Tetragonal HfGeSn2O8 from first principles

HfGeSn2O8 was built from HfGeSi2O8 (I-4m2; itself made from HfSiO4 by substitution) by replacing Si by Sn.

How was it computed?
r2SCAN: meta-GGA DFT (VASP), gave the structure
PBEsol: plane-wave DFT (VASP), relaxed for itself
MACE-MPA-0+D3(BJ): machine-learned potential, relaxed for itself

Computing times, on virtual CPUs of a shared server
Method | k-points | One run
r2SCAN (VASP) | 6×6×6 | 3.6 min on 2 CPUs
PBEsol (VASP) | 6×6×6 | 3.3 min on 1 CPU
MACE-MPA-0+D3(BJ) | n/a | under 1 s on 1 CPU
One run is the wall time to compute the 12-atom cell from scratch, at fixed geometry with those k-points, plus any analysis of its bands, orbitals and charges, which differs between methods.

A machine-learned potential finds that this structure, once disturbed, distorts and gains at least 225 meV per atom.

Where are the atoms?
The crystal is tetragonal (I-4m2). Its primitive cell in POSCAR format:
HfGeSn2O8
1.0
-5.7576 -0.3845 0
1.8624 -5.4616 0
1.9476 2.923 4.5783
O Sn Ge Hf
8 2 1 1
Direct
0.1008 0.2966 0.8042
0.0428 0.7503 0.7075
0.0428 0.3353 0.2925
0.4924 0.2966 0.1958
0.7034 0.5076 0.8042
0.6647 0.9572 0.7075
0.2497 0.9572 0.2925
0.7034 0.8992 0.1958
0.25 0.75 0.5
0.5 0.5 0
0 0 0
0.75 0.25 0.5

What does the calculation predict?
Property | r2SCAN | PBEsol | MACE-MPA-0+D3(BJ)
Band gap (eV) | 1.17 | 0.68 | n/a
Formation energy (eV/atom) | −1.918 | −1.816 | −1.938
Volume per atom (Å³) | 12.27 | 12.21 | 12.57
Harmonic-mean electron mass (m_e) | 0.210 | 0.162 | n/a
Harmonic-mean hole mass (m_e) | 1.69 | 1.55 | n/a

In r2SCAN the gap is indirect; the valence edge is mainly O p; the conduction edge is mainly Ge s, Sn s, O s and O p.

What is known of its stability?
At 0 K, MACE-MPA-0+D3(BJ) finds it unstable, with imaginary vibration at the zone centre (down to 188i cm⁻¹).